Magnetic moments of BaNiGaF7 (C2/c)

The starting structure is that of BaCuInF7 (C2/c), with Cu replaced by Ni, and In replaced by Ga.

VASP relaxed the atoms and the lattice in PBE+U, with PBE PAW potentials (F, Ni_pv, Ga_d, Ba_sv_GW), a 520 eV cutoff, Gaussian smearing of 0.05 eV, U = 6.2 eV on Ni d and 4×4×4 k-points along the computed cell's own vectors. r2SCAN was run once at that geometry, with no U, from the same starting spins. The spins are collinear and spin–orbit coupling is left out, so no moment has an orbital part. An atom's moment is the part within a sphere round it, so the atoms' moments needn't add up to the cell's. In a test, such moments on V to Ni lay typically 0.2 to 0.4 μB from measured ordered moments. In a test, a search of spin orders like the one below ended with antiparallel spins for three in four known antiferromagnets, and with parallel ones for seven in eight ferromagnets.

Computing times, on virtual CPUs of a shared server
Method | k-points | Work | Runs | Total CPU time
PBE+U (VASP) | 4×4×4 | 1 cell of 20 atoms, relaxed | 4 | 5.5 h
r2SCAN (VASP) | 4×4×4 | 1 cell of 20 atoms, fixed geometry | 1 | 2.9 h
A total includes any relaxation, mostly from another method's geometry, and further runs for band edges, spin states, other properties or references, whose cells and meshes can differ.

The PBE+U formation energy is against the pure elements, each relaxed by the same method but with no U on Ni. It includes the fitted corrections of Wang et al. (2021) that the Materials Project uses: −0.462 eV for each F and −2.541 eV for each Ni. In a test on known compounds, such values lay typically 0.05 eV per atom from measured enthalpies, and over 0.18 in one case of ten. It doesn't show whether the crystal is stable against other compounds.

The crystal is monoclinic, C2/c (No. 15), with a = 9.413 Å, b = 9.422 Å, c = 7.614 Å, β = 124.6°. These and the sites are of the conventional cell, and the computed one has 20 atoms.

Element | Site | Position | Spin moment in PBE+U (μB) | Spin moment in r2SCAN (μB)
F | 8f | 0.1948, 0.1222, 0.1712 | 0.02 | 0.04
F | 4e | 0, 0.0956, 3/4 | 0.02 | 0.03
F | 8f | 0.3995, 0.1090, 0.0115 | 0.02 | 0.03
F | 8f | 0.1436, 0.1427, 0.5182 | 0.00 | 0.00
Ni | 4c | 1/4, 1/4, 0 | 1.84 | 1.77
Ga | 4a | 0, 0, 0 | 0.00 | 0.00
Ba | 4e | 0, 0.3779, 1/4 | 0.00 | 0.00

Net spin moment of the 20-atom cell: PBE+U gives 4.00 μB, r2SCAN gives 4.00 μB
Formation energy: PBE+U gives −3.130 eV/atom
Volume: PBE+U gives 13.90 Å³ per atom

In PBE+U the state given has parallel spins, and a gap at the computed k-points. Its spins started with sizes of 3 μB on Ni. The crystal was first relaxed from a start with parallel spins, and one other pattern of signs was then tried at that geometry. The first state is the one given. The other had antiparallel spins that cancel, and lay within 1 meV per atom of Ni of it, above or below. So small a difference leaves the true order open. The relaxation kept the symmetry of the atoms and their starting spins. Any distortions of under 0.02 Å were then averaged out.